Relaxed structures: LaY4P5

Films of LaY4P5 were cut with (001), (010) or (100) faces. Each has the bulk's composition, and bare surfaces. Indices refer to the conventional cell of the ordered crystal (Immm). On the cubic axes of the simpler crystal in which Y and La aren't told apart, (001) is of the type {110}, (010) is of the type {100} and (100) is of the type {110}. The in-plane lattice was held at the bulk's, and all atoms relaxed.

LaY4P5 (Immm), relaxed in PBEsol:
{"group": "Immm", "cell": {"a": 4.012, "b": 5.69, "c": 20.098}, "sites": [["La", "2a", 0, 0, 0], ["P", "2d", 0, 0.5, 0], ["P", "4j", 0, 0.5, 0.1996], ["P", "4j", 0, 0.5, 0.3947], ["Y", "4i", 0, 0, 0.2025], ["Y", "4i", 0, 0, 0.3984]]}

LaY4P5 (Immm), relaxed in r2SCAN+SOC:
{"group": "Immm", "cell": {"a": 4.07, "b": 5.774, "c": 20.384}, "sites": [["La", "2a", 0, 0, 0], ["P", "2d", 0, 0.5, 0], ["P", "4j", 0, 0.5, 0.1996], ["P", "4j", 0, 0.5, 0.3945], ["Y", "4i", 0, 0, 0.2024], ["Y", "4i", 0, 0, 0.3982]]}

The (001) surface of LaY4P5 (Immm), 10.0 Å film, relaxed in r2SCAN:
10
Lattice="5.7741 0 0 0 4.0701 0 0 0 21.1404" pbc="T T F"
P 0 2.035 6.462
Y 2.887 2.035 6.61
Y 0 0 8.41
P 2.887 0 8.383
P 0 2.035 10.57
La 2.887 2.035 10.57
Y 0 0 12.731
P 2.887 0 12.757
Y 2.887 2.035 14.53
P 0 2.035 14.679

The (001) surface of LaY4P5 (Immm), 10.0 Å film, relaxed in PBEsol:
10
Lattice="5.6896 0 0 0 4.0124 0 0 0 21.1404" pbc="T T F"
P 0 2.006 6.504
Y 2.845 2.006 6.656
P 2.845 0 8.424
Y 0 0 8.464
P 0 2.006 10.57
La 2.845 2.006 10.57
Y 0 0 12.677
P 2.845 0 12.716
Y 2.845 2.006 14.485
P 0 2.006 14.637

The (001) surface of LaY4P5 (Immm), 10.0 Å film, relaxed in r2SCAN+SOC:
10
Lattice="5.7738 0 0 0 4.07 0 0 0 21.1404" pbc="T T F"
P 0 2.035 6.462
Y 2.887 2.035 6.61
Y 0 0 8.41
P 2.887 0 8.384
P 0 2.035 10.57
La 2.887 2.035 10.57
Y 0 0 12.73
P 2.887 0 12.757
Y 2.887 2.035 14.53
P 0 2.035 14.679

The (010) surface of LaY4P5 (Immm), 11.4 Å film, relaxed in r2SCAN:
40
Lattice="20.3851 0 0 0 4.0701 0 0 0 21.5343" pbc="T T F"
La 10.193 2.035 6.301
P 0 0 6.424
P 8.019 0 6.39
P 12.366 0 6.39
P 4.028 0 6.478
P 16.357 0 6.478
Y 2.029 2.035 6.612
Y 6.021 2.035 6.583
Y 14.364 2.035 6.583
Y 18.356 2.035 6.612
Y 8.136 0 9.239
Y 12.249 0 9.239
P 10.193 2.035 9.191
Y 4.111 0 9.349
Y 16.274 0 9.349
P 6.12 2.035 9.337
P 14.265 2.035 9.337
La 0 0 9.396
P 2.135 2.035 9.403
P 18.25 2.035 9.403
P 8.058 0 12.132
P 12.327 0 12.132
La 10.193 2.035 12.138
P 4.072 0 12.197
P 16.313 0 12.197
Y 6.081 2.035 12.186
Y 14.304 2.035 12.186
P 0 0 12.343
Y 2.057 2.035 12.295
Y 18.328 2.035 12.295
Y 8.163 0 14.923
Y 12.222 0 14.923
Y 4.171 0 14.951
Y 16.214 0 14.951
P 2.174 2.035 15.144
P 6.165 2.035 15.057
P 10.193 2.035 15.11
P 14.22 2.035 15.057
P 18.211 2.035 15.144
La 0 0 15.233

The (010) surface of LaY4P5 (Immm), 11.4 Å film, relaxed in PBEsol:
40
Lattice="20.0977 0 0 0 4.0124 0 0 0 21.5343" pbc="T T F"
La 10.049 2.006 6.349
P 7.907 0 6.443
P 12.191 0 6.443
P 0 0 6.48
P 3.97 0 6.529
P 16.128 0 6.529
Y 5.935 2.006 6.636
Y 14.163 2.006 6.636
Y 1.999 2.006 6.67
Y 18.099 2.006 6.67
P 10.049 2.006 9.205
Y 8.023 0 9.262
Y 12.074 0 9.262
La 0 0 9.423
Y 4.058 0 9.372
Y 16.04 0 9.372
P 2.104 2.006 9.426
P 6.035 2.006 9.358
P 14.063 2.006 9.358
P 17.994 2.006 9.426
P 7.945 0 12.108
P 12.153 0 12.108
La 10.049 2.006 12.111
P 4.014 0 12.176
P 16.084 0 12.176
Y 5.991 2.006 12.162
Y 14.107 2.006 12.162
P 0 0 12.329
Y 2.026 2.006 12.272
Y 18.072 2.006 12.272
Y 4.114 0 14.898
Y 8.05 0 14.864
Y 12.048 0 14.864
Y 15.984 0 14.898
P 6.079 2.006 15.005
P 14.019 2.006 15.005
P 2.142 2.006 15.091
P 10.049 2.006 15.054
P 17.956 2.006 15.091
La 0 0 15.186

The (010) surface of LaY4P5 (Immm), 11.4 Å film, relaxed in r2SCAN+SOC:
40
Lattice="20.3843 0 0 0 4.07 0 0 0 21.5343" pbc="T T F"
La 10.192 2.035 6.303
P 0 0 6.424
P 8.019 0 6.391
P 12.365 0 6.391
P 4.028 0 6.478
P 16.356 0 6.478
Y 2.029 2.035 6.612
Y 6.021 2.035 6.584
Y 14.363 2.035 6.584
Y 18.355 2.035 6.612
Y 8.135 0 9.24
Y 12.249 0 9.24
P 10.192 2.035 9.192
Y 4.111 0 9.349
Y 16.273 0 9.349
P 6.12 2.035 9.337
P 14.264 2.035 9.337
La 0 0 9.396
P 2.135 2.035 9.402
P 18.25 2.035 9.402
P 8.058 0 12.132
P 12.327 0 12.132
La 10.192 2.035 12.139
P 4.072 0 12.197
P 16.312 0 12.197
Y 6.081 2.035 12.186
Y 14.303 2.035 12.186
P 0 0 12.343
Y 2.057 2.035 12.295
Y 18.328 2.035 12.295
Y 8.163 0 14.922
Y 12.221 0 14.922
Y 4.171 0 14.951
Y 16.213 0 14.951
P 2.173 2.035 15.144
P 6.164 2.035 15.057
P 10.192 2.035 15.11
P 14.22 2.035 15.057
P 18.211 2.035 15.144
La 0 0 15.232

The (100) surface of LaY4P5 (Immm), 8.0 Å film, relaxed in r2SCAN:
40
Lattice="20.3851 0 0 0 5.7741 0 0 0 19.0187" pbc="T T F"
P 2.154 0 6.398
P 18.231 0 6.398
P 6.154 0 6.496
P 14.231 0 6.496
La 10.193 2.887 6.501
P 10.193 0 6.582
Y 2.095 2.887 6.66
Y 6.092 2.887 6.725
Y 14.293 2.887 6.725
Y 18.29 2.887 6.66
La 0 0 8.31
Y 4.098 0 8.348
Y 16.287 0 8.348
Y 8.136 0 8.395
Y 12.249 0 8.395
P 0 2.887 8.385
P 4.075 2.887 8.488
P 8.11 2.887 8.472
P 12.275 2.887 8.472
P 16.31 2.887 8.488
P 2.083 0 10.546
P 6.117 0 10.531
P 14.268 0 10.531
P 18.303 0 10.546
P 10.193 0 10.634
Y 2.057 2.887 10.624
Y 18.328 2.887 10.624
Y 6.094 2.887 10.671
La 10.193 2.887 10.709
Y 14.291 2.887 10.671
Y 4.1 0 12.294
Y 16.285 0 12.294
Y 8.097 0 12.359
Y 12.288 0 12.359
P 0 2.887 12.436
La 0 0 12.518
P 4.039 2.887 12.523
P 16.346 2.887 12.523
P 8.038 2.887 12.621
P 12.347 2.887 12.621

The (100) surface of LaY4P5 (Immm), 8.0 Å film, relaxed in PBEsol:
40
Lattice="20.0977 0 0 0 5.6896 0 0 0 19.0187" pbc="T T F"
P 2.13 0 6.434
P 17.967 0 6.434
P 6.069 0 6.526
P 14.029 0 6.526
La 10.049 2.845 6.533
P 10.049 0 6.623
Y 2.071 2.845 6.689
Y 6.008 2.845 6.748
Y 14.09 2.845 6.748
Y 18.027 2.845 6.689
La 0 0 8.339
Y 4.042 0 8.393
Y 8.022 0 8.439
Y 12.076 0 8.439
Y 16.056 0 8.393
P 0 2.845 8.415
P 4.023 2.845 8.512
P 8.004 2.845 8.498
P 12.093 2.845 8.498
P 16.074 2.845 8.512
P 2.044 0 10.52
P 6.026 0 10.506
P 14.072 0 10.506
P 18.053 0 10.52
P 10.049 0 10.604
Y 2.027 2.845 10.58
Y 6.007 2.845 10.626
Y 14.091 2.845 10.626
Y 18.071 2.845 10.58
La 10.049 2.845 10.68
Y 4.041 0 12.271
Y 7.978 0 12.329
Y 12.12 0 12.329
Y 16.057 0 12.271
P 0 2.845 12.396
La 0 0 12.486
P 3.98 2.845 12.493
P 16.118 2.845 12.493
P 7.918 2.845 12.585
P 12.179 2.845 12.585

The (100) surface of LaY4P5 (Immm), 8.0 Å film, relaxed in r2SCAN+SOC:
40
Lattice="20.3843 0 0 0 5.7738 0 0 0 19.0187" pbc="T T F"
P 2.155 0 6.398
P 18.23 0 6.398
P 6.154 0 6.497
P 14.23 0 6.497
La 10.192 2.887 6.501
P 10.192 0 6.586
Y 2.096 2.887 6.659
Y 6.092 2.887 6.725
Y 14.292 2.887 6.725
Y 18.288 2.887 6.659
La 0 0 8.31
Y 4.098 0 8.348
Y 16.286 0 8.348
Y 8.136 0 8.396
Y 12.248 0 8.396
P 0 2.887 8.384
P 4.075 2.887 8.488
P 8.11 2.887 8.473
P 12.274 2.887 8.473
P 16.309 2.887 8.488
P 2.082 0 10.545
P 6.117 0 10.531
P 14.267 0 10.531
P 18.302 0 10.545
P 10.192 0 10.635
Y 2.056 2.887 10.622
Y 18.328 2.887 10.622
Y 6.094 2.887 10.67
La 10.192 2.887 10.709
Y 14.29 2.887 10.67
Y 4.1 0 12.293
Y 16.284 0 12.293
Y 8.096 0 12.359
Y 12.288 0 12.359
P 0 2.887 12.432
La 0 0 12.518
P 4.038 2.887 12.522
P 16.346 2.887 12.522
P 8.037 2.887 12.62
P 12.347 2.887 12.62
